Relaxed structures: Hf2ZrVS8

In Hf2ZrVS8, one S atom in 16 (next to 2 Hf and 1 V) was replaced by N, P or Cl. All runs used one cell of 24 atoms, in which the atoms and the lattice relaxed.

Hf2ZrVS8 (P2/m), spin-polarized, relaxed in r2SCAN+D3(BJ):
{"group": "P2/m", "cell": {"a": 6.17, "b": 3.571, "c": 11.602, "beta": 90.01}, "sites": [["Hf", "1e", 0.5, 0.5, 0], ["Hf", "1h", 0.5, 0.5, 0.5], ["S", "2m", 0.3209, 0, 0.1216], ["S", "2m", 0.3362, 0, 0.6272], ["S", "2n", 0.151, 0.5, 0.8837], ["S", "2n", 0.169, 0.5, 0.3727], ["V", "1a", 0, 0, 0], ["Zr", "1c", 0, 0, 0.5]]}

Hf2ZrVS8 (P2/m), spin-polarized, relaxed in rVV10:
{"group": "P2/m", "cell": {"a": 6.241, "b": 3.597, "c": 11.583, "beta": 90.07}, "sites": [["Hf", "1e", 0.5, 0.5, 0], ["Hf", "1h", 0.5, 0.5, 0.5], ["S", "2m", 0.3207, 0, 0.1234], ["S", "2m", 0.3357, 0, 0.6292], ["S", "2n", 0.1506, 0.5, 0.8814], ["S", "2n", 0.1688, 0.5, 0.3709], ["V", "1a", 0, 0, 0], ["Zr", "1c", 0, 0, 0.5]]}

N substituting for S (next to 2 Hf and 1 V) in Hf2ZrVS8 (P2/m), 1 in 16, spin-polarized, relaxed in r2SCAN+D3(BJ):
24
Lattice="0 -7.0987 0 6.1885 -3.5493 0.0229 0.0412 3.5493 11.5402" pbc="T T T"
Hf 3.08 -5.336 0.042
Hf 3.08 -1.762 0.042
V 0.48 -7.099 0.071
V 6.101 -7.099 0.247
N 1.994 -7.099 0.829
S 5.302 -8.939 1.381
S 5.302 -5.258 1.381
S 1.996 -3.549 1.479
S 4.1 -7.099 4.302
S 1.046 -5.33 4.294
S 4.106 -3.549 4.316
S 1.046 -1.769 4.294
Zr 6.179 -7.099 5.786
Hf 3.083 -5.325 5.785
Zr 6.175 -3.549 5.804
Hf 3.083 -1.773 5.785
S 5.12 -5.33 7.265
S 2.056 -3.549 7.258
S 5.12 -1.768 7.265
S 2.059 0 7.258
S 4.053 0 10.149
S 4.352 -3.549 10.217
S 0.975 -1.795 10.224
S 0.975 1.795 10.224

N substituting for S (next to 2 Hf and 1 V) in Hf2ZrVS8 (P2/m), 1 in 16, spin-polarized, relaxed in rVV10:
24
Lattice="0 -7.1698 0 6.2515 -3.5849 0.0214 0.0389 3.5849 11.5276" pbc="T T T"
Hf 3.102 -5.396 0.027
Hf 3.102 -1.774 0.027
V 0.477 -7.17 0.059
V 6.156 -7.17 0.294
N 2.013 -7.17 0.833
S 5.347 -9.016 1.413
S 5.347 -5.323 1.413
S 2.015 -3.585 1.494
S 4.146 -7.17 4.273
S 1.056 -5.383 4.268
S 4.151 -3.585 4.287
S 1.056 -1.787 4.268
Zr 6.245 -7.17 5.779
Hf 3.116 -5.379 5.776
Zr 6.24 -3.585 5.795
Hf 3.116 -1.791 5.776
S 5.176 -5.383 7.274
S 2.076 -3.585 7.27
S 5.176 -1.787 7.274
S 2.08 0 7.269
S 4.105 0 10.118
S 4.408 -3.585 10.194
S 0.978 -1.806 10.186
S 0.978 1.806 10.186

P substituting for S (next to 2 Hf and 1 V) in Hf2ZrVS8 (P2/m), 1 in 16, spin-polarized, relaxed in r2SCAN+D3(BJ):
24
Lattice="0 -7.1506 0 6.192 -3.5753 0.018 0.0322 3.5753 11.6025" pbc="T T T"
V 0.327 -7.151 0.093
V 6.138 -7.151 0.215
S 5.241 -8.971 1.364
S 5.241 -5.331 1.364
S 1.993 -3.575 1.414
P 1.957 -7.151 1.5
S 4.113 -7.151 4.325
S 1.056 -5.367 4.307
S 4.114 -3.575 4.326
S 1.056 -1.783 4.307
Zr 6.194 -7.151 5.793
Hf 3.098 -5.363 5.797
Zr 6.191 -3.575 5.803
Hf 3.098 -1.787 5.797
S 5.144 -5.366 7.266
S 2.074 -3.575 7.263
S 5.144 -1.785 7.266
S 2.073 0 7.26
S 4.091 0 10.104
S 4.32 -3.575 10.237
S 0.952 -1.846 10.299
S 0.952 1.846 10.299
Hf 3.158 -1.745 11.531
Hf 3.158 1.745 11.531

P substituting for S (next to 2 Hf and 1 V) in Hf2ZrVS8 (P2/m), 1 in 16, spin-polarized, relaxed in rVV10:
24
Lattice="0 -7.2231 0 6.2538 -3.6116 0.0191 0.0345 3.6116 11.6035" pbc="T T T"
V 0.331 -7.223 0.043
V 6.168 -7.223 0.266
S 5.283 -9.041 1.399
S 5.283 -5.405 1.399
S 2.014 -3.612 1.422
P 1.96 -7.223 1.503
S 4.16 -7.223 4.311
S 1.07 -5.422 4.294
S 4.161 -3.612 4.31
S 1.07 -1.801 4.294
Zr 6.261 -7.223 5.797
Hf 3.134 -5.418 5.804
Zr 6.257 -3.612 5.809
Hf 3.134 -1.805 5.804
S 5.203 -5.42 7.289
S 2.096 -3.612 7.289
S 5.203 -1.803 7.289
S 2.095 0 7.285
S 4.152 0 10.092
S 4.38 -3.612 10.224
S 0.967 -1.858 10.263
S 0.967 1.858 10.263
Hf 3.182 -5.454 11.52
Hf 3.182 -1.769 11.52

Cl substituting for S (next to 2 Hf and 1 V) in Hf2ZrVS8 (P2/m), 1 in 16, spin-polarized, relaxed in r2SCAN+D3(BJ):
24
Lattice="0 -7.171 0 6.2098 -3.5855 0.0004 0 3.5855 11.6382" pbc="T T T"
V 6.109 -3.585 0.028
S 5.239 -8.953 1.346
S 5.239 -5.388 1.346
S 2.027 -3.585 1.388
Cl 2.037 -7.171 1.463
S 4.128 -7.171 4.362
S 1.053 -5.375 4.358
S 4.124 -3.585 4.359
S 1.053 -1.796 4.358
Hf 3.107 -5.378 5.828
Zr 0.002 -3.585 5.832
Hf 3.107 -1.793 5.828
Zr 0.001 0 5.821
S 5.161 -5.376 7.295
S 2.088 -3.585 7.294
S 5.161 -1.795 7.295
S 2.086 0 7.291
S 4.174 -3.585 10.234
S 4.174 0 10.173
S 0.952 -1.821 10.324
S 0.952 1.821 10.324
Hf 3.153 -1.733 11.59
V 0.029 0 11.574
Hf 3.153 1.733 11.59

Cl substituting for S (next to 2 Hf and 1 V) in Hf2ZrVS8 (P2/m), 1 in 16, spin-polarized, relaxed in rVV10:
24
Lattice="0 -7.2355 0 6.2718 -3.6178 0.0015 0.0022 3.6178 11.6077" pbc="T T T"
V 6.138 -3.618 0.052
S 5.293 -9.04 1.367
S 5.293 -5.431 1.367
S 2.034 -3.618 1.402
Cl 2.05 -7.236 1.492
S 4.175 -7.235 4.327
S 1.063 -5.422 4.324
S 4.171 -3.618 4.323
S 1.063 -1.813 4.324
Hf 3.14 -5.426 5.812
Zr 0.005 -3.618 5.819
Hf 3.14 -1.809 5.812
Zr 0.004 0 5.804
S 5.216 -5.423 7.299
S 2.109 -3.618 7.3
S 5.216 -1.812 7.299
S 2.106 0 7.297
S 4.226 0 10.129
S 4.211 -3.618 10.183
S 0.959 -1.836 10.274
S 0.959 1.836 10.274
V 0.063 0 11.506
Hf 3.192 -1.752 11.566
Hf 3.192 1.752 11.566
